Relaxed structures: IrO2

A uniaxial stress strained IrO2 along [110]. Positive strain is tensile. The atoms and the rest of the lattice relaxed, so that the only stress is the imposed one.

IrO2 (P42/mnm), -1% uniaxial strain along [110], relaxed in r2SCAN (our DFT code):
{"group": "Cmmm", "cell": {"a": 6.282, "b": 6.348, "c": 3.172}, "sites": [["Ir", "2a", 0, 0, 0], ["Ir", "2c", 0, 0.5, 0.5], ["O", "4g", 0.1906, 0.5, 0], ["O", "4j", 0, 0.191, 0.5]]}

IrO2 (P42/mnm), -1% uniaxial strain along [110], relaxed in PBEsol (our DFT code):
{"group": "Cmmm", "cell": {"a": 6.259, "b": 6.324, "c": 3.164}, "sites": [["Ir", "2a", 0, 0, 0], ["Ir", "2c", 0, 0.5, 0.5], ["O", "4g", 0.1904, 0.5, 0], ["O", "4j", 0, 0.1908, 0.5]]}

IrO2 (P42/mnm), -1% uniaxial strain along [110], relaxed in r2SCAN+SOC (our DFT code):
{"group": "Cmmm", "cell": {"a": 6.297, "b": 6.362, "c": 3.172}, "sites": [["Ir", "2a", 0, 0, 0], ["Ir", "2c", 0, 0.5, 0.5], ["O", "4g", 0.191, 0.5, 0], ["O", "4j", 0, 0.1913, 0.5]]}

IrO2 (P42/mnm), -2% uniaxial strain along [110], relaxed in r2SCAN (our DFT code):
{"group": "Cmmm", "cell": {"a": 6.218, "b": 6.35, "c": 3.182}, "sites": [["Ir", "2a", 0, 0, 0], ["Ir", "2c", 0, 0.5, 0.5], ["O", "4g", 0.1899, 0.5, 0], ["O", "4j", 0, 0.1906, 0.5]]}

IrO2 (P42/mnm), -2% uniaxial strain along [110], relaxed in PBEsol (our DFT code):
{"group": "Cmmm", "cell": {"a": 6.196, "b": 6.325, "c": 3.175}, "sites": [["Ir", "2a", 0, 0, 0], ["Ir", "2c", 0, 0.5, 0.5], ["O", "4g", 0.1896, 0.5, 0], ["O", "4j", 0, 0.1904, 0.5]]}

IrO2 (P42/mnm), -2% uniaxial strain along [110], relaxed in r2SCAN+SOC (our DFT code):
{"group": "Cmmm", "cell": {"a": 6.233, "b": 6.364, "c": 3.182}, "sites": [["Ir", "2a", 0, 0, 0], ["Ir", "2c", 0, 0.5, 0.5], ["O", "4g", 0.1902, 0.5, 0], ["O", "4j", 0, 0.1909, 0.5]]}

IrO2 (P42/mnm), -3% uniaxial strain along [110], relaxed in r2SCAN (our DFT code):
{"group": "Cmmm", "cell": {"a": 6.155, "b": 6.352, "c": 3.192}, "sites": [["Ir", "2a", 0, 0, 0], ["Ir", "2c", 0, 0.5, 0.5], ["O", "4g", 0.1891, 0.5, 0], ["O", "4j", 0, 0.1902, 0.5]]}

IrO2 (P42/mnm), -3% uniaxial strain along [110], relaxed in PBEsol (our DFT code):
{"group": "Cmmm", "cell": {"a": 6.133, "b": 6.326, "c": 3.185}, "sites": [["Ir", "2a", 0, 0, 0], ["Ir", "2c", 0, 0.5, 0.5], ["O", "4g", 0.1887, 0.5, 0], ["O", "4j", 0, 0.19, 0.5]]}

IrO2 (P42/mnm), -3% uniaxial strain along [110], relaxed in r2SCAN+SOC (our DFT code):
{"group": "Cmmm", "cell": {"a": 6.17, "b": 6.366, "c": 3.193}, "sites": [["Ir", "2a", 0, 0, 0], ["Ir", "2c", 0, 0.5, 0.5], ["O", "4g", 0.1894, 0.5, 0], ["O", "4j", 0, 0.1905, 0.5]]}

IrO2 (P42/mnm), -3% uniaxial strain along [110], relaxed in optB88-vdW (SIESTA):
{"group": "Cmmm", "cell": {"a": 6.198, "b": 6.391, "c": 3.225}, "sites": [["Ir", "2a", 0, 0, 0], ["Ir", "2c", 0, 0.5, 0.5], ["O", "4g", 0.189, 0.5, 0], ["O", "4j", 0, 0.1903, 0.5]]}

IrO2 (P42/mnm), -3% uniaxial strain along [110], other dimensions held, relaxed in r2SCAN (our DFT code):
{"group": "Cmmm", "cell": {"a": 6.155, "b": 6.345, "c": 3.162}, "sites": [["Ir", "2a", 0, 0, 0], ["Ir", "2c", 0, 0.5, 0.5], ["O", "4g", 0.1898, 0.5, 0], ["O", "4j", 0, 0.1909, 0.5]]}

IrO2 (P42/mnm), -3% uniaxial strain along [110], other dimensions held, relaxed in PBEsol (our DFT code):
{"group": "Cmmm", "cell": {"a": 6.133, "b": 6.323, "c": 3.155}, "sites": [["Ir", "2a", 0, 0, 0], ["Ir", "2c", 0, 0.5, 0.5], ["O", "4g", 0.1894, 0.5, 0], ["O", "4j", 0, 0.1908, 0.5]]}

IrO2 (P42/mnm), -3% uniaxial strain along [110], other dimensions held, relaxed in r2SCAN+SOC (our DFT code):
{"group": "Cmmm", "cell": {"a": 6.17, "b": 6.36, "c": 3.162}, "sites": [["Ir", "2a", 0, 0, 0], ["Ir", "2c", 0, 0.5, 0.5], ["O", "4g", 0.1901, 0.5, 0], ["O", "4j", 0, 0.1912, 0.5]]}
